Relaxed structures: BaAuIn2Ge

One point defect at a time was put into BaAuIn2Ge: In vacancy; Au vacancy; In-on-Au antisite. The perfect cell has 25 atoms. Its lattice was held, and the atoms relaxed.

BaAuIn2Ge (I4mm), relaxed in r2SCAN:
{"group": "I4mm", "cell": {"a": 4.69, "c": 11.78}, "sites": [["Au", "2a", 0, 0, 0.3797], ["Ba", "2a", 0, 0, 0.0006], ["Ge", "2a", 0, 0, 0.5989], ["In", "4b", 0, 0.5, 0.248]]}

BaAuIn2Ge (I4mm), relaxed in PBEsol:
{"group": "I4mm", "cell": {"a": 4.649, "c": 11.624}, "sites": [["Au", "2a", 0, 0, 0.3795], ["Ba", "2a", 0, 0, 0.0022], ["Ge", "2a", 0, 0, 0.598], ["In", "4b", 0, 0.5, 0.2478]]}

A neutral In vacancy in BaAuIn2Ge (I4mm), 25-atom cell, relaxed in r2SCAN:
24
Lattice="2.3451 -7.0354 5.89 -2.3451 7.0354 5.89 -7.0354 -2.3451 5.89" pbc="T T T"
In 0.056 -2.273 2.869
In -2.345 0 2.963
Ba -2.367 -2.278 5.931
Ba -2.324 2.278 5.931
Ge -0.071 -4.689 7.088
Ge -4.832 -0.01 7.101
Ge -4.619 4.689 7.088
In -2.401 -4.763 8.759
In -4.603 -2.268 8.808
In -0.079 -2.282 8.82
In -7.122 0.009 8.779
In -4.611 2.282 8.82
Au -7.035 2.345 10.323
Au -2.389 -7.055 10.382
Au -2.331 -2.525 10.426
Au -6.992 -2.326 10.382
Au -2.359 2.525 10.426
Ba -4.649 -0.014 11.692
Ba -0.041 0.014 11.692
Ba -4.69 -4.69 11.77
Ge -7.035 2.345 12.915
Ge -6.894 -2.335 12.991
In -4.604 -2.354 14.669
In -7.123 -0.077 14.698

A neutral In vacancy in BaAuIn2Ge (I4mm), 25-atom cell, relaxed in PBEsol:
24
Lattice="2.3247 -6.9742 5.8122 -2.3247 6.9742 5.8122 -6.9742 -2.3247 5.8122" pbc="T T T"
In 0.053 -2.259 2.828
In -2.325 0 2.916
Ba -2.344 -2.27 5.86
Ba -2.306 2.27 5.86
Ge -0.059 -4.642 6.988
Ge -4.767 -0.014 6.999
Ge -4.59 4.642 6.988
In -2.377 -4.715 8.64
In -4.571 -2.255 8.688
In -0.078 -2.257 8.7
In -7.048 0.005 8.667
In -4.571 2.257 8.7
Au -2.365 -6.985 10.248
Au -6.934 -2.314 10.248
Au -6.974 2.325 10.183
Au -2.318 -2.485 10.283
Au -2.332 2.485 10.283
Ba -4.649 -4.649 11.636
Ba -4.608 -0.012 11.557
Ba -0.042 0.012 11.557
Ge -6.974 2.325 12.731
Ge -6.857 -2.311 12.811
In -4.576 -2.33 14.479
In -7.053 -0.07 14.5

A neutral Au vacancy in BaAuIn2Ge (I4mm), 25-atom cell, relaxed in r2SCAN:
{"group": "I4", "cell": {"a": 10.488, "c": 11.78}, "sites": [["Au", "8c", 0.1051, 0.304, 0.6782], ["Ba", "2a", 0, 0, 0.793], ["Ba", "8c", 0.1012, 0.299, 0.3001], ["Ge", "2a", 0, 0, 0.4048], ["Ge", "8c", 0.0992, 0.3001, 0.8982], ["In", "4b", 0, 0.5, 0.0458], ["In", "8c", 0.0948, 0.8096, 0.0512], ["In", "8c", 0.0993, 0.7995, 0.5491]]}

A neutral Au vacancy in BaAuIn2Ge (I4mm), 25-atom cell, relaxed in PBEsol:
{"group": "I4", "cell": {"a": 10.397, "c": 11.624}, "sites": [["Au", "8c", 0.105, 0.303, 0.678], ["Ba", "2a", 0, 0, 0.795], ["Ba", "8c", 0.1016, 0.3011, 0.302], ["Ge", "2a", 0, 0, 0.396], ["Ge", "8c", 0.0994, 0.2991, 0.8979], ["In", "4b", 0, 0.5, 0.0458], ["In", "8c", 0.0943, 0.8108, 0.0536], ["In", "8c", 0.0986, 0.8005, 0.5471]]}

A neutral In-on-Au antisite in BaAuIn2Ge (I4mm), 25-atom cell, relaxed in r2SCAN:
{"group": "I4", "cell": {"a": 10.488, "c": 11.78}, "sites": [["Au", "8c", 0.0983, 0.2994, 0.6811], ["Ba", "2a", 0, 0, 0.7995], ["Ba", "8c", 0.0996, 0.3023, 0.2998], ["Ge", "2a", 0, 0, 0.4087], ["Ge", "8c", 0.1006, 0.3013, 0.8988], ["In", "2a", 0, 0, 0.1778], ["In", "4b", 0, 0.5, 0.0493], ["In", "8c", 0.1007, 0.7984, 0.5505], ["In", "8c", 0.104, 0.7921, 0.0427]]}

A neutral In-on-Au antisite in BaAuIn2Ge (I4mm), 25-atom cell, relaxed in PBEsol:
{"group": "I4", "cell": {"a": 10.397, "c": 11.624}, "sites": [["Au", "8c", 0.0992, 0.2998, 0.6807], ["Ba", "2a", 0, 0, 0.7994], ["Ba", "8c", 0.0995, 0.302, 0.3011], ["Ge", "2a", 0, 0, 0.4099], ["Ge", "8c", 0.1006, 0.3014, 0.8979], ["In", "2a", 0, 0, 0.1796], ["In", "4b", 0, 0.5, 0.0489], ["In", "8c", 0.1008, 0.7979, 0.5505], ["In", "8c", 0.1032, 0.7933, 0.0422]]}
